Nb6Mo5Co (Immm)

This crystal was modelled from Nb6Mo5Al (Immm) by replacing Al by Co.

VASP relaxed the cell in r2SCAN, with PBE PAW potentials (Co, Nb_sv, Mo_sv), a 450 eV cutoff, Gaussian smearing of 0.1 eV. A copy was also relaxed with PBEsol (Quantum ESPRESSO), the machine-learned potential PET-OMat-S and SOGGA11 (VASP).

Computing times, on virtual CPUs of a shared AMD EPYC server
Method | k-points | One run
r2SCAN (VASP) | 7×7×7 | not given
PBEsol (Quantum ESPRESSO) | 7×7×7 | 4 min on 16 CPUs
SOGGA11 (VASP) | 7×7×7 | not given
PET-OMat-S | n/a | under 1 s on 1 CPU
One run is the wall time to compute the 12-atom cell from scratch, at fixed geometry with those k-points, plus any analysis of its bands, orbitals and charges, which differs between methods.

The properties listed below are for a state with no moment on Co. SOGGA11 is a GGA of the Minnesota family, which keeps the gradient expansion to second order and was otherwise fitted to molecules. The density of states is a broadened average over interpolated bands, and can be 20% or more from the value at the Fermi level itself.

The crystal is orthorhombic (Immm). Its primitive cell in extended XYZ format, in Å:
12
Lattice="-4.5128 0 0 0 6.3812 0 2.2564 -3.1906 -6.787" pbc="T T T"
Co -2.256 3.191 0
Nb 0 1.599 0
Nb 0 4.782 0
Nb -2.256 4.785 -2.253
Nb 0 -1.594 -4.534
Nb -2.256 1.596 -2.253
Nb 0 1.594 -4.534
Mo -2.256 0 0
Mo -2.256 3.191 -4.522
Mo 0 0 -2.265
Mo 0 3.191 -2.217
Mo -2.256 0 -4.57

At 0 K, PET-OMat-S finds no imaginary vibration in a supercell of 48 atoms.

Property | Method and value
Formation energy (eV/atom) | r2SCAN gives −0.097, PBEsol gives −0.102, PET-OMat-S gives −0.077, SOGGA11 gives −0.135
Volume per atom (Å³) | r2SCAN gives 16.29, PBEsol gives 15.87, PET-OMat-S gives 16.57, SOGGA11 gives 16.15
Bulk modulus (GPa) | PET-OMat-S gives 205
Density of states within 0.4 eV of E_F (states/eV per atom) | r2SCAN gives 0.64, PBEsol gives 0.68, SOGGA11 gives 0.70

It has no band gap in r2SCAN, and the states at the Fermi level are mainly Mo d and Nb d.